Relaxed structures: ZnTiO3

In ZnTiO3, a fraction x of the Ti atoms was replaced by Ge. Every composition used one cell of 10 atoms with 2 of these sites, and the atoms and the lattice relaxed.

ZnTiO3 (R3c), relaxed in rev-vdW-DF2 (VASP):
{"group": "R3c", "cell": {"a": 5.115, "c": 13.794}, "sites": [["O", "18b", 0.0442, 0.343, 0.2842], ["Ti", "6a", 0, 0, 0.2206], ["Zn", "6a", 0, 0, 0.499]]}

ZnTiO3 (R3c), relaxed in optB88-vdW (SIESTA):
{"group": "R3c", "cell": {"a": 5.143, "c": 13.797}, "sites": [["O", "18b", 0.01, 0.379, 0.0489], ["Ti", "6a", 0, 0, 0.2784], ["Zn", "6a", 0, 0, 0.0026]]}

Zn2TiGeO6 (R3), relaxed in HSE06 (our DFT code):
{"group": "R3", "cell": {"a": 5.043, "c": 13.377}, "sites": [["Ge", "3a", 0, 0, 0.7853], ["O", "9b", 0.0046, 0.3822, 0.0483], ["O", "9b", 0.0149, 0.6264, 0.5446], ["Ti", "3a", 0, 0, 0.2809], ["Zn", "3a", 0, 0, 0.0115], ["Zn", "3a", 0, 0, 0.4994]]}

Zn2TiGeO6 (R3), relaxed in PBEsol (our DFT code):
{"group": "R3", "cell": {"a": 5.047, "c": 13.389}, "sites": [["Ge", "3a", 0, 0, 0.2145], ["O", "9b", 0.0472, 0.339, 0.2853], ["O", "9b", 0.0521, 0.7036, 0.7888], ["Ti", "3a", 0, 0, 0.7189], ["Zn", "3a", 0, 0, 0.5008], ["Zn", "3a", 0, 0, 0.9878]]}

Zn2TiGeO6 (R3), relaxed in r2SCAN (our DFT code):
{"group": "R3", "cell": {"a": 5.047, "c": 13.392}, "sites": [["Ge", "3a", 0, 0, 0.7854], ["O", "9b", 0.0043, 0.3804, 0.0484], ["O", "9b", 0.016, 0.6293, 0.5444], ["Ti", "3a", 0, 0, 0.281], ["Zn", "3a", 0, 0, 0.0116], ["Zn", "3a", 0, 0, 0.4993]]}

Zn2TiGeO6 (R3), relaxed in rev-vdW-DF2 (VASP):
{"group": "R3", "cell": {"a": 5.088, "c": 13.455}, "sites": [["Ge", "3a", 0, 0, 0.7852], ["O", "9b", 0.0051, 0.3812, 0.0476], ["O", "9b", 0.0147, 0.6285, 0.5441], ["Ti", "3a", 0, 0, 0.2812], ["Zn", "3a", 0, 0, 0.0136], ["Zn", "3a", 0, 0, 0.5008]]}

Zn2TiGeO6 (R3), relaxed in BEEF-vdW (VASP):
{"group": "R3", "cell": {"a": 5.133, "c": 13.614}, "sites": [["Ge", "3a", 0, 0, 0.2156], ["O", "9b", 0.048, 0.338, 0.2851], ["O", "9b", 0.0532, 0.7065, 0.7891], ["Ti", "3a", 0, 0, 0.7208], ["Zn", "3a", 0, 0, 0.5007], ["Zn", "3a", 0, 0, 0.9844]]}

Zn2TiGeO6 (R3), relaxed in HISS (our DFT code):
{"group": "R3", "cell": {"a": 5.015, "c": 13.29}, "sites": [["Ge", "3a", 0, 0, 0.7854], ["O", "9b", 0.0039, 0.3819, 0.0479], ["O", "9b", 0.0153, 0.6266, 0.5441], ["Ti", "3a", 0, 0, 0.2815], ["Zn", "3a", 0, 0, 0.0118], ["Zn", "3a", 0, 0, 0.5011]]}

Zn2TiGeO6 (R3), relaxed in optB88-vdW (SIESTA):
{"group": "R3", "cell": {"a": 5.125, "c": 13.512}, "sites": [["Ge", "3a", 0, 0, 0.2166], ["O", "9b", 0.0485, 0.3427, 0.2853], ["O", "9b", 0.0517, 0.7038, 0.788], ["Ti", "3a", 0, 0, 0.7208], ["Zn", "3a", 0, 0, 0.4999], ["Zn", "3a", 0, 0, 0.987]]}

ZnGeO3 (R3c), relaxed in rev-vdW-DF2 (VASP):
{"group": "R3c", "cell": {"a": 5.068, "c": 13.156}, "sites": [["Ge", "6a", 0, 0, 0.2839], ["O", "18b", 0.0127, 0.3866, 0.0451], ["Zn", "6a", 0, 0, 0.0087]]}
